Computed properties of Sc4Al3N7 (Immm)

The starting structure is that of ScN (Fm-3m), with 3/7 of the Sc replaced by Al in one ordered arrangement.

Method
PBEsol: plane-wave DFT (VASP), gave the structure
MACE-MPA-0: machine-learned potential, relaxed for itself

Computing times, on virtual CPUs of a shared server
Method | k-points | One run
PBEsol (VASP) | 9×9×9 | 3.4 min on 6 CPUs
MACE-MPA-0 | n/a | under 1 s on 1 CPU
One run is the wall time to compute the 14-atom cell from scratch, at fixed geometry with those k-points, plus any analysis of its bands, orbitals and charges, which differs between methods.

Structure
The crystal is orthorhombic (Immm). Its primitive cell in fractional coordinates:
a, b, c = 3.022, 4.367, 10.944 Å; α, β, γ = 101.51°, 97.94°, 90°
N 0.6344 0.1344 0.2688
N 0.0638 0.5638 0.1277
N 0.5 0 0
N 0.9362 0.4362 0.8723
N 0.3656 0.8656 0.7312
N 0.787 0.287 0.574
N 0.213 0.713 0.426
Al 0.067 0.067 0.134
Al 0.5 0.5 0
Al 0.933 0.933 0.866
Sc 0.6366 0.6366 0.2731
Sc 0.3634 0.3634 0.7269
Sc 0.7882 0.7882 0.5763
Sc 0.2118 0.2118 0.4237

Sc has 6 N at 2.16 to 2.23 Å; Al has 6 N at 2.03 to 2.18 Å.

Stability
At 0 K, MACE-MPA-0 finds it unstable, with imaginary vibration at the zone centre (down to 94i cm⁻¹).

Properties
Property | PBEsol | MACE-MPA-0
Band gap (eV) | 0.41 | n/a
Formation energy (eV/atom) | −1.712 | −1.575
Volume per atom (Å³) | 10.01 | 10.28
Bulk modulus (GPa) | n/a | 219
Harmonic-mean hole mass (m_e) | 0.41 | n/a

In PBEsol the gap is indirect; the valence edge is mainly N p; the conduction edge is mainly Sc d.